Relaxed structures: PdNiSi2

A uniaxial stress strained PdNiSi2 along [010]. Positive strain is tensile. Indices refer to the conventional cell of the ordered crystal (Pmn21). The atoms and the rest of the lattice relaxed, so that the only stress is the imposed one.

PdNiSi2 (Pmn21), -2.4% uniaxial strain along [010], relaxed in PBEsol (VASP):
{"group": "Pmn2_1", "cell": {"a": 3.444, "b": 5.241, "c": 5.826}, "sites": [["Ni", "2a", 0, 0.2571, 0.6914], ["Pd", "2a", 0, 0.7619, 0.8151], ["Si", "2a", 0, 0.4305, 0.0796], ["Si", "2a", 0, 0.9162, 0.4139]]}

PdNiSi2 (Pmn21), -1.2% uniaxial strain along [010], relaxed in PBEsol (VASP):
{"group": "Pmn2_1", "cell": {"a": 3.415, "b": 5.305, "c": 5.828}, "sites": [["Ni", "2a", 0, 0.2565, 0.6918], ["Pd", "2a", 0, 0.7615, 0.8153], ["Si", "2a", 0, 0.4309, 0.0776], ["Si", "2a", 0, 0.9171, 0.4153]]}

PdNiSi2 (Pmn21), +1.2% uniaxial strain along [010], relaxed in PBEsol (VASP):
{"group": "Pmn2_1", "cell": {"a": 3.359, "b": 5.434, "c": 5.831}, "sites": [["Ni", "2a", 0, 0.2553, 0.6927], ["Pd", "2a", 0, 0.7608, 0.8155], ["Si", "2a", 0, 0.4316, 0.0739], ["Si", "2a", 0, 0.9187, 0.4178]]}

PdNiSi2 (Pmn21), +2.4% uniaxial strain along [010], relaxed in PBEsol (VASP):
{"group": "Pmn2_1", "cell": {"a": 3.309, "b": 5.499, "c": 5.853}, "sites": [["Ni", "2a", 0, 0.2547, 0.6931], ["Pd", "2a", 0, 0.7609, 0.8154], ["Si", "2a", 0, 0.433, 0.0714], ["Si", "2a", 0, 0.9193, 0.4201]]}

PdNiSi2 (Pmn21), +2.4% uniaxial strain along [010], other dimensions held, relaxed in PBEsol (VASP):
{"group": "Pmn2_1", "cell": {"a": 3.388, "b": 5.499, "c": 5.828}, "sites": [["Ni", "2a", 0, 0.254, 0.6935], ["Pd", "2a", 0, 0.7598, 0.8153], ["Si", "2a", 0, 0.4317, 0.0741], ["Si", "2a", 0, 0.9203, 0.4171]]}
